Relaxed structures: Pt8Al21

In Pt8Al21, one Pt atom in 16 (10-fold site) was replaced by Co, Ni or Ga. All runs used one cell of 58 atoms, in which the atoms and the lattice relaxed.

Pt8Al21 (I41/a), relaxed in r2SCAN:
{"group": "I4_1/a", "origin": 2, "cell": {"a": 12.959, "c": 10.691}, "sites": [["Al", "4b", 0, 0.25, 0.625], ["Al", "16f", 0.0094, 0.0318, 0.646], ["Al", "16f", 0.0532, 0.3401, 0.2241], ["Al", "16f", 0.0682, 0.3421, 0.854], ["Al", "16f", 0.0885, 0.002, 0.9272], ["Al", "16f", 0.2093, 0.4694, 0.6501], ["Pt", "16f", 0.0929, 0.3811, 0.4703], ["Pt", "16f", 0.0983, 0.0354, 0.1672]]}

Pt8Al21 (I41/a), relaxed in PBEsol:
{"group": "I4_1/a", "origin": 2, "cell": {"a": 12.954, "c": 10.66}, "sites": [["Al", "4b", 0, 0.25, 0.625], ["Al", "16f", 0.0097, 0.0317, 0.6448], ["Al", "16f", 0.0535, 0.3396, 0.2249], ["Al", "16f", 0.0709, 0.3427, 0.8529], ["Al", "16f", 0.0883, 0.0016, 0.9269], ["Al", "16f", 0.2094, 0.4689, 0.6498], ["Pt", "16f", 0.0932, 0.3799, 0.4701], ["Pt", "16f", 0.0982, 0.0358, 0.1677]]}

Pt8Al21 (I41/a), relaxed in HSE06:
{"group": "I4_1/a", "origin": 2, "cell": {"a": 12.947, "c": 10.692}, "sites": [["Al", "4b", 0, 0.25, 0.625], ["Al", "16f", 0.0097, 0.0318, 0.6456], ["Al", "16f", 0.0535, 0.3403, 0.2247], ["Al", "16f", 0.0701, 0.3421, 0.8525], ["Al", "16f", 0.0889, 0.0018, 0.9268], ["Al", "16f", 0.2092, 0.4691, 0.6506], ["Pt", "16f", 0.0925, 0.3804, 0.4703], ["Pt", "16f", 0.098, 0.0351, 0.1668]]}

Co substituting for Pt (10-fold site) in Pt8Al21 (I41/a), 1 in 16, relaxed in r2SCAN:
58
Lattice="-6.4521 6.4624 5.3152 6.4611 -6.465 5.3295 6.4709 6.4839 -5.3185" pbc="T T T"
Al 5.287 7.175 -4.252
Al 5.568 5.276 -2.441
Pt 5.193 2.773 -2.19
Pt 4.801 7.693 -1.656
Co 1.659 5.28 -0.988
Al 9.666 1.156 -0.539
Pt 1.288 10.159 -0.457
Al 3.717 3.686 -0.269
Al 0.96 7.614 -0.3
Al 6.581 3.656 -0.21
Al 6.461 6.483 0
Al 3.572 6.335 0.142
Al 5.271 0.904 0.232
Al 3.65 9.185 0.261
Pt 2.762 1.278 0.473
Al 1.16 3.332 0.469
Pt 7.667 1.705 1.019
Al 1.159 -0.702 1.053
Al 1.212 5.763 1.538
Al -1.151 7.147 1.591
Pt 5.266 4.795 1.66
Al -1.123 3.221 2.087
Al 1.163 9.726 2.106
Pt 2.793 7.742 2.201
Al 3.635 2.723 2.403
Al 5.28 7.373 2.432
Al 9.265 -2.651 2.477
Al 3.658 -0.117 2.456
Al 9.245 0.084 2.577
Al 6.508 -0.023 2.692
Al 3.765 -2.838 2.921
Al 6.633 -2.763 2.946
Al 0.915 1.199 2.86
Al 6.346 2.829 2.885
Al 9.189 2.844 2.919
Pt 1.282 3.695 3.109
Al 3.256 5.333 3.237
Al -3.252 7.62 3.212
Pt 1.689 -1.206 3.673
Al -0.669 5.308 3.703
Al 0.705 7.617 3.698
Pt 4.784 1.214 4.323
Al 5.782 5.311 4.28
Al -3.193 5.32 4.766
Pt 5.179 -3.695 4.872
Al 5.69 -1.178 5.048
Al -0.106 2.823 5.099
Al 2.717 2.858 5.086
Al 2.824 0.125 5.541
Al 2.837 -2.706 5.585
Al 1.21 5.589 5.559
Pt 3.707 5.206 5.81
Al 5.338 3.209 5.89
Pt -1.187 4.774 6.333
Pt 1.198 1.699 6.978
Pt 3.69 -1.269 7.537
Al 1.192 -0.883 7.763
Al 0.688 1.16 9.603

Co substituting for Pt (10-fold site) in Pt8Al21 (I41/a), 1 in 16, relaxed in PBEsol:
58
Lattice="-6.4521 6.4592 5.2992 6.4611 -6.4623 5.3139 6.4702 6.4804 -5.3029" pbc="T T T"
Al 5.292 7.175 -4.233
Al 5.54 5.267 -2.421
Pt 5.193 2.768 -2.177
Pt 4.814 7.691 -1.653
Co 1.646 5.278 -0.984
Al 9.671 1.154 -0.535
Pt 1.287 10.157 -0.463
Al 3.718 3.686 -0.263
Al 0.98 7.618 -0.305
Al 6.587 3.654 -0.197
Al 6.461 6.48 -0.001
Al 3.574 6.326 0.135
Al 5.261 0.938 0.245
Al 3.655 9.181 0.255
Pt 2.754 1.276 0.478
Al 1.159 3.325 0.467
Pt 7.671 1.685 1.014
Al 1.153 -0.706 1.056
Al 1.205 5.757 1.527
Al -1.146 7.15 1.584
Pt 5.262 4.809 1.657
Al -1.119 3.222 2.084
Al 1.16 9.714 2.1
Pt 2.786 7.737 2.19
Al 3.641 2.723 2.4
Al 5.273 7.406 2.412
Al 9.26 -2.652 2.474
Al 3.657 -0.122 2.459
Al 9.244 0.089 2.574
Al 6.507 -0.025 2.685
Al 3.763 -2.83 2.908
Al 6.634 -2.764 2.922
Al 0.948 1.209 2.863
Al 6.342 2.828 2.863
Al 9.192 2.836 2.904
Pt 1.282 3.702 3.107
Al 3.253 5.333 3.223
Al -3.248 7.615 3.2
Pt 1.674 -1.208 3.659
Al -0.675 5.311 3.7
Al 0.708 7.609 3.696
Pt 4.797 1.217 4.311
Al 5.777 5.313 4.261
Pt 5.182 -3.699 4.849
Al -3.199 5.318 4.752
Al 5.653 -1.187 5.03
Al -0.111 2.822 5.096
Al 2.717 2.848 5.076
Al 2.826 0.128 5.512
Al 1.216 5.551 5.549
Al 2.833 -2.704 5.562
Pt 3.711 5.203 5.798
Al 5.337 3.211 5.871
Pt -1.191 4.788 6.311
Pt 1.203 1.681 6.96
Pt 3.699 -1.269 7.508
Al 1.201 -0.92 7.728
Al 0.692 1.151 9.567

Co substituting for Pt (10-fold site) in Pt8Al21 (I41/a), 1 in 16, relaxed in HSE06:
58
Lattice="-6.4473 6.4557 5.314 6.4568 -6.4592 5.3299 6.4647 6.4766 -5.3183" pbc="T T T"
Al 5.275 7.173 -4.246
Al 5.548 5.271 -2.427
Pt 5.19 2.775 -2.191
Pt 4.803 7.676 -1.657
Co 1.643 5.284 -0.988
Al 9.662 1.162 -0.537
Pt 1.283 10.144 -0.457
Al 3.718 3.681 -0.271
Al 0.979 7.606 -0.31
Al 6.583 3.652 -0.204
Al 6.455 6.475 -0.002
Al 3.568 6.319 0.138
Al 5.265 0.928 0.251
Al 3.649 9.172 0.263
Pt 2.759 1.273 0.473
Al 1.166 3.329 0.466
Pt 7.658 1.69 1.018
Al 1.161 -0.706 1.058
Al 1.208 5.754 1.534
Al -1.158 7.146 1.589
Pt 5.266 4.798 1.659
Al -1.126 3.219 2.094
Al 1.166 9.711 2.107
Pt 2.789 7.728 2.202
Al 3.636 2.72 2.401
Al 5.273 7.389 2.411
Al 9.256 -2.651 2.473
Al 3.657 -0.123 2.462
Al 9.235 0.083 2.581
Al 6.504 -0.026 2.693
Al 3.764 -2.833 2.925
Al 6.631 -2.761 2.938
Al 0.938 1.201 2.874
Al 6.337 2.824 2.879
Al 9.182 2.835 2.919
Pt 1.279 3.692 3.109
Al 3.253 5.323 3.228
Al -3.249 7.618 3.209
Pt 1.679 -1.2 3.671
Al -0.675 5.3 3.709
Al 0.706 7.614 3.704
Pt 4.792 1.207 4.325
Al 5.771 5.301 4.274
Al -3.194 5.308 4.77
Pt 5.184 -3.685 4.876
Al 5.67 -1.176 5.036
Al -0.112 2.818 5.102
Al 2.713 2.847 5.084
Al 2.825 0.126 5.535
Al 2.836 -2.699 5.586
Al 1.208 5.56 5.567
Pt 3.699 5.202 5.804
Al 5.326 3.207 5.887
Pt -1.182 4.778 6.33
Pt 1.193 1.685 6.979
Pt 3.684 -1.266 7.543
Al 1.191 -0.908 7.747
Al 0.69 1.159 9.598

Ni substituting for Pt (10-fold site) in Pt8Al21 (I41/a), 1 in 16, relaxed in r2SCAN:
58
Lattice="-6.4619 6.462 5.3276 6.4639 -6.4642 5.3328 6.4749 6.4771 -5.3303" pbc="T T T"
Al 5.296 7.172 -4.263
Al 5.572 5.273 -2.448
Pt 5.198 2.768 -2.205
Pt 4.789 7.678 -1.652
Ni 1.68 5.269 -1.011
Al 9.678 1.155 -0.553
Pt 1.281 10.156 -0.451
Al 3.744 3.658 -0.272
Al 0.949 7.622 -0.277
Al 6.593 3.65 -0.217
Al 6.466 6.478 -0.003
Al 5.274 0.904 0.231
Al 3.589 6.328 0.161
Al 3.646 9.175 0.263
Pt 2.764 1.284 0.46
Al 1.157 3.319 0.499
Pt 7.676 1.701 1.021
Al 1.157 -0.693 1.057
Pt 5.261 4.788 1.649
Al 1.185 5.768 1.571
Al -1.161 7.139 1.592
Al -1.135 3.219 2.102
Al 1.155 9.725 2.11
Pt 2.782 7.733 2.203
Al 9.285 -2.678 2.439
Al 3.65 -0.118 2.447
Al 3.638 2.713 2.404
Al 5.279 7.366 2.431
Al 9.262 0.095 2.534
Al 6.497 -0.014 2.682
Al 3.764 -2.84 2.928
Al 6.618 -2.78 2.922
Al 0.898 1.193 2.878
Al 6.348 2.831 2.885
Al 9.184 2.842 2.927
Pt 1.28 3.691 3.106
Al 3.257 5.326 3.235
Al -3.256 7.609 3.219
Pt 1.692 -1.205 3.682
Al -0.681 5.305 3.721
Al 0.697 7.618 3.714
Pt 4.787 1.203 4.32
Al 5.782 5.309 4.28
Al -3.204 5.32 4.783
Pt 5.192 -3.682 4.882
Al 5.674 -1.18 5.065
Al -0.114 2.825 5.1
Al 2.715 2.848 5.074
Al 2.841 -2.703 5.601
Al 2.826 0.122 5.553
Al 1.204 5.59 5.569
Pt 3.703 5.202 5.805
Al 5.334 3.204 5.89
Pt -1.194 4.775 6.345
Pt 1.201 1.706 6.982
Pt 3.678 -1.27 7.56
Al 1.181 -0.876 7.77
Al 0.682 1.167 9.61

Ni substituting for Pt (10-fold site) in Pt8Al21 (I41/a), 1 in 16, relaxed in PBEsol:
58
Lattice="-6.4636 6.4616 5.3083 6.4663 -6.4644 5.315 6.4745 6.4753 -5.3117" pbc="T T T"
Al 5.302 7.173 -4.243
Al 5.544 5.264 -2.427
Pt 5.198 2.763 -2.188
Pt 4.802 7.678 -1.649
Ni 1.665 5.268 -1.005
Al 9.684 1.151 -0.547
Pt 1.28 10.158 -0.459
Al 3.743 3.662 -0.264
Al 0.971 7.63 -0.285
Al 6.599 3.648 -0.203
Al 6.467 6.477 -0.003
Al 5.265 0.937 0.243
Al 3.591 6.321 0.153
Al 3.652 9.175 0.256
Pt 2.757 1.284 0.467
Al 1.155 3.314 0.495
Pt 7.681 1.681 1.014
Al 1.153 -0.698 1.059
Pt 5.259 4.803 1.646
Al 1.178 5.764 1.557
Al -1.157 7.146 1.584
Al -1.132 3.22 2.098
Al 1.151 9.717 2.103
Pt 2.775 7.732 2.188
Al 9.28 -2.681 2.438
Al 3.645 2.715 2.401
Al 5.271 7.4 2.411
Al 3.65 -0.123 2.45
Al 9.263 0.097 2.533
Al 6.497 -0.016 2.675
Al 3.762 -2.832 2.913
Al 6.622 -2.781 2.898
Al 0.933 1.204 2.876
Al 6.345 2.829 2.861
Al 9.189 2.833 2.911
Pt 1.28 3.7 3.103
Al 3.254 5.329 3.219
Al -3.254 7.606 3.205
Pt 1.678 -1.208 3.665
Al -0.686 5.31 3.713
Al 0.701 7.612 3.709
Pt 4.802 1.205 4.307
Al 5.778 5.311 4.257
Al -3.21 5.321 4.766
Pt 5.195 -3.691 4.856
Al 5.632 -1.191 5.048
Al -0.118 2.824 5.096
Al 2.716 2.839 5.062
Al 2.828 0.125 5.521
Al 2.836 -2.705 5.574
Al 1.212 5.552 5.554
Pt 3.71 5.199 5.792
Al 5.336 3.207 5.868
Pt -1.198 4.79 6.319
Pt 1.205 1.688 6.962
Pt 3.69 -1.272 7.524
Al 1.193 -0.914 7.733
Al 0.687 1.159 9.57

Ni substituting for Pt (10-fold site) in Pt8Al21 (I41/a), 1 in 16, relaxed in HSE06:
58
Lattice="-6.4599 6.4591 5.3288 6.4626 -6.462 5.3358 6.4662 6.4683 -5.3324" pbc="T T T"
Al 5.286 7.167 -4.26
Al 5.548 5.268 -2.435
Pt 5.197 2.769 -2.209
Pt 4.783 7.659 -1.651
Ni 1.665 5.273 -1.012
Al 9.675 1.157 -0.549
Pt 1.271 10.142 -0.45
Al 3.747 3.651 -0.275
Al 0.959 7.616 -0.287
Al 6.594 3.644 -0.212
Al 6.458 6.469 -0.004
Al 5.27 0.923 0.249
Al 3.584 6.312 0.164
Al 3.64 9.162 0.267
Pt 2.766 1.278 0.455
Al 1.162 3.312 0.505
Pt 7.667 1.685 1.02
Al 1.161 -0.696 1.062
Pt 5.26 4.789 1.65
Al 1.178 5.761 1.572
Al -1.168 7.143 1.591
Al -1.142 3.214 2.111
Al 1.155 9.712 2.111
Pt 2.779 7.722 2.209
Al 9.279 -2.685 2.432
Al 3.638 2.707 2.402
Al 5.272 7.379 2.415
Al 3.646 -0.124 2.45
Al 9.254 0.094 2.531
Al 6.488 -0.017 2.684
Al 3.764 -2.836 2.934
Al 6.615 -2.783 2.911
Al 0.915 1.192 2.894
Al 6.339 2.825 2.88
Al 9.174 2.832 2.932
Pt 1.275 3.685 3.104
Al 3.252 5.315 3.231
Al -3.255 7.608 3.216
Pt 1.684 -1.2 3.682
Al -0.687 5.297 3.728
Al 0.697 7.617 3.723
Pt 4.791 1.194 4.321
Al 5.772 5.297 4.275
Al -3.207 5.309 4.785
Pt 5.2 -3.676 4.887
Al 5.637 -1.181 5.068
Al -0.121 2.821 5.106
Al 2.709 2.839 5.07
Al 2.84 -2.7 5.605
Al 2.826 0.124 5.551
Al 1.2 5.562 5.581
Pt 3.695 5.198 5.801
Al 5.322 3.201 5.889
Pt -1.191 4.781 6.344
Pt 1.196 1.694 6.985
Pt 3.677 -1.269 7.564
Al 1.183 -0.899 7.758
Al 0.687 1.169 9.607

Ga substituting for Pt (10-fold site) in Pt8Al21 (I41/a), 1 in 16, relaxed in r2SCAN:
58
Lattice="-6.5219 6.5003 5.3416 6.5033 -6.5018 5.3209 6.5155 6.4955 -5.3435" pbc="T T T"
Al 5.36 7.187 -4.301
Al 5.614 5.305 -2.437
Pt 5.226 2.79 -2.221
Pt 4.8 7.701 -1.648
Ga 1.759 5.229 -1.076
Al 9.74 1.139 -0.59
Pt 1.277 10.239 -0.456
Al 3.853 3.604 -0.238
Al 6.657 3.657 -0.218
Al 0.886 7.754 -0.17
Al 5.296 0.894 0.221
Al 3.714 6.384 0.229
Al 3.652 9.22 0.248
Pt 2.786 1.311 0.444
Al 1.106 3.247 0.591
Pt 7.729 1.682 1.012
Al 1.172 -0.669 1.06
Pt 5.288 4.806 1.635
Al 1.11 5.811 1.648
Al -1.2 7.192 1.615
Al -1.178 3.216 2.134
Al 1.127 9.789 2.116
Pt 2.75 7.77 2.18
Al 9.409 -2.787 2.293
Al 3.644 -0.117 2.436
Al 9.396 0.149 2.362
Al 3.675 2.706 2.41
Al 5.288 7.401 2.445
Al 6.465 0.023 2.645
Al 6.584 -2.882 2.83
Al 3.758 -2.853 2.921
Al 0.863 1.194 2.909
Al 6.393 2.847 2.864
Al 9.219 2.851 2.928
Pt 1.283 3.706 3.107
Al 3.272 5.349 3.193
Al -3.288 7.63 3.231
Pt 1.695 -1.214 3.681
Al -0.71 5.326 3.739
Al 0.669 7.674 3.733
Pt 4.831 1.191 4.308
Al 5.815 5.333 4.252
Al -3.24 5.365 4.798
Pt 5.218 -3.721 4.858
Al 2.726 2.824 5.025
Al -0.137 2.841 5.112
Al 5.522 -1.232 5.162
Al 0.007 0.005 5.339
Al 2.845 0.112 5.541
Al 2.851 -2.73 5.604
Al 1.195 5.61 5.577
Pt 3.715 5.213 5.746
Al 5.353 3.226 5.859
Pt -1.227 4.815 6.349
Pt 1.222 1.7 6.967
Pt 3.7 -1.286 7.551
Al 1.196 -0.887 7.776
Al 0.682 1.183 9.591

Ga substituting for Pt (10-fold site) in Pt8Al21 (I41/a), 1 in 16, relaxed in PBEsol:
58
Lattice="-6.5183 6.5021 5.326 6.501 -6.5037 5.3071 6.5097 6.4951 -5.3279" pbc="T T T"
Al 5.361 7.192 -4.279
Al 5.574 5.296 -2.419
Pt 5.225 2.784 -2.212
Pt 4.809 7.705 -1.644
Ga 1.74 5.225 -1.067
Al 9.739 1.137 -0.583
Pt 1.273 10.253 -0.46
Al 3.846 3.613 -0.237
Al 6.654 3.656 -0.208
Al 0.922 7.765 -0.189
Al 5.291 0.922 0.233
Al 3.708 6.379 0.218
Al 3.655 9.225 0.248
Pt 2.784 1.306 0.445
Al 1.109 3.239 0.588
Pt 7.726 1.668 1.007
Al 1.167 -0.672 1.064
Pt 5.282 4.818 1.633
Al 1.103 5.808 1.628
Al -1.192 7.2 1.602
Al -1.177 3.22 2.131
Al 1.126 9.786 2.111
Pt 2.745 7.771 2.171
Al 9.395 -2.791 2.297
Al 3.644 -0.122 2.44
Al 9.387 0.153 2.371
Al 3.677 2.707 2.406
Al 5.277 7.431 2.424
Al 6.463 0.021 2.643
Al 6.589 -2.882 2.814
Al 6.383 2.847 2.847
Al 3.758 -2.846 2.912
Al 0.896 1.202 2.912
Al 9.213 2.843 2.92
Pt 1.279 3.713 3.104
Al 3.263 5.351 3.183
Al -3.28 7.629 3.217
Pt 1.681 -1.216 3.668
Al -0.712 5.333 3.732
Al 0.674 7.668 3.727
Al 5.805 5.34 4.235
Pt 4.84 1.194 4.299
Pt 5.219 -3.728 4.842
Al -3.241 5.367 4.786
Al 2.726 2.82 5.015
Al 5.465 -1.24 5.141
Al -0.141 2.842 5.109
Al 0.006 0.003 5.324
Al 2.84 0.119 5.518
Al 2.839 -2.734 5.587
Al 1.203 5.574 5.572
Pt 3.719 5.215 5.74
Al 5.353 3.231 5.84
Pt -1.228 4.828 6.33
Pt 1.224 1.685 6.949
Pt 3.705 -1.286 7.523
Al 1.203 -0.925 7.745
Al 0.688 1.175 9.557

Ga substituting for Pt (10-fold site) in Pt8Al21 (I41/a), 1 in 16, relaxed in HSE06:
58
Lattice="-6.5216 6.4997 5.3378 6.5019 -6.5004 5.3147 6.5155 6.4943 -5.3385" pbc="T T T"
Al 5.361 7.187 -4.294
Al 5.59 5.3 -2.417
Pt 5.227 2.788 -2.22
Pt 4.815 7.697 -1.648
Ga 1.745 5.234 -1.072
Al 9.744 1.142 -0.589
Pt 1.276 10.238 -0.455
Al 3.854 3.61 -0.239
Al 6.659 3.656 -0.21
Al 0.907 7.757 -0.179
Al 5.295 0.915 0.235
Al 3.718 6.382 0.222
Al 3.66 9.221 0.25
Pt 2.789 1.308 0.44
Al 1.109 3.24 0.59
Pt 7.726 1.667 1.007
Al 1.176 -0.672 1.063
Pt 5.291 4.82 1.634
Al 1.11 5.807 1.646
Al -1.204 7.2 1.611
Al -1.182 3.213 2.136
Al 1.131 9.789 2.119
Pt 2.749 7.77 2.175
Al 9.406 -2.789 2.287
Al 3.642 -0.119 2.443
Al 9.403 0.16 2.359
Al 3.682 2.703 2.406
Al 5.285 7.422 2.43
Al 6.46 0.028 2.643
Al 6.583 -2.885 2.813
Al 3.759 -2.844 2.919
Al 0.887 1.194 2.921
Al 6.39 2.849 2.852
Al 9.215 2.848 2.927
Pt 1.282 3.704 3.1
Al 3.269 5.345 3.186
Al -3.288 7.631 3.224
Pt 1.681 -1.21 3.675
Al -0.712 5.32 3.738
Al 0.675 7.677 3.735
Al 5.811 5.329 4.242
Pt 4.846 1.186 4.307
Al -3.241 5.36 4.796
Pt 5.222 -3.72 4.851
Al 2.726 2.821 5.016
Al -0.14 2.843 5.114
Al 5.455 -1.237 5.167
Al 0.008 0.005 5.336
Al 2.839 0.121 5.528
Al 2.838 -2.733 5.601
Al 1.199 5.587 5.588
Pt 3.715 5.214 5.74
Al 5.351 3.228 5.848
Pt -1.221 4.832 6.34
Pt 1.218 1.69 6.961
Pt 3.7 -1.283 7.539
Al 1.198 -0.911 7.757
Al 0.686 1.185 9.575
